Relaxed structures: MgGe2Sn3O6

In MgGe2Sn3O6, every Mg atom was replaced by Cu or Zn. Each began in the structure of MgGe2Sn3O6, and the atoms and the lattice relaxed within its symmetry.

MgGe2Sn3O6 (P4mm), unstable to distortion according to a learned potential, relaxed in LDA (SIESTA):
{"group": "P4mm", "cell": {"a": 3.758, "c": 13.287}, "sites": [["Ge", "1a", 0, 0, 0.4009], ["Ge", "1b", 0.5, 0.5, 0.2552], ["Mg", "1b", 0.5, 0.5, 0.962], ["O", "2c", 0, 0.5, 0.0016], ["O", "2c", 0, 0.5, 0.3308], ["O", "2c", 0, 0.5, 0.6588], ["Sn", "1a", 0, 0, 0.087], ["Sn", "1a", 0, 0, 0.7456], ["Sn", "1b", 0.5, 0.5, 0.5668]]}

CuGe2Sn3O6 (P4mm), spin-polarized, unstable to distortion according to a learned potential, relaxed in LDA (SIESTA):
{"group": "P4mm", "cell": {"a": 3.735, "c": 12.749}, "sites": [["Cu", "1b", 0.5, 0.5, 0.9516], ["Ge", "1a", 0, 0, 0.4057], ["Ge", "1b", 0.5, 0.5, 0.2522], ["O", "2c", 0, 0.5, 0.329], ["O", "2c", 0, 0.5, 0.6716], ["O", "2c", 0, 0.5, 0.983], ["Sn", "1a", 0, 0, 0.0768], ["Sn", "1a", 0, 0, 0.767], ["Sn", "1b", 0.5, 0.5, 0.5796]]}

ZnGe2Sn3O6 (P4mm), unstable to distortion according to a learned potential, relaxed in LDA (SIESTA):
{"group": "P4mm", "cell": {"a": 3.747, "c": 13.053}, "sites": [["Ge", "1a", 0, 0, 0.4031], ["Ge", "1b", 0.5, 0.5, 0.2541], ["O", "2c", 0, 0.5, 0.3302], ["O", "2c", 0, 0.5, 0.6651], ["O", "2c", 0, 0.5, 0.995], ["Sn", "1a", 0, 0, 0.0836], ["Sn", "1a", 0, 0, 0.7549], ["Sn", "1b", 0.5, 0.5, 0.5725], ["Zn", "1b", 0.5, 0.5, 0.9513]]}
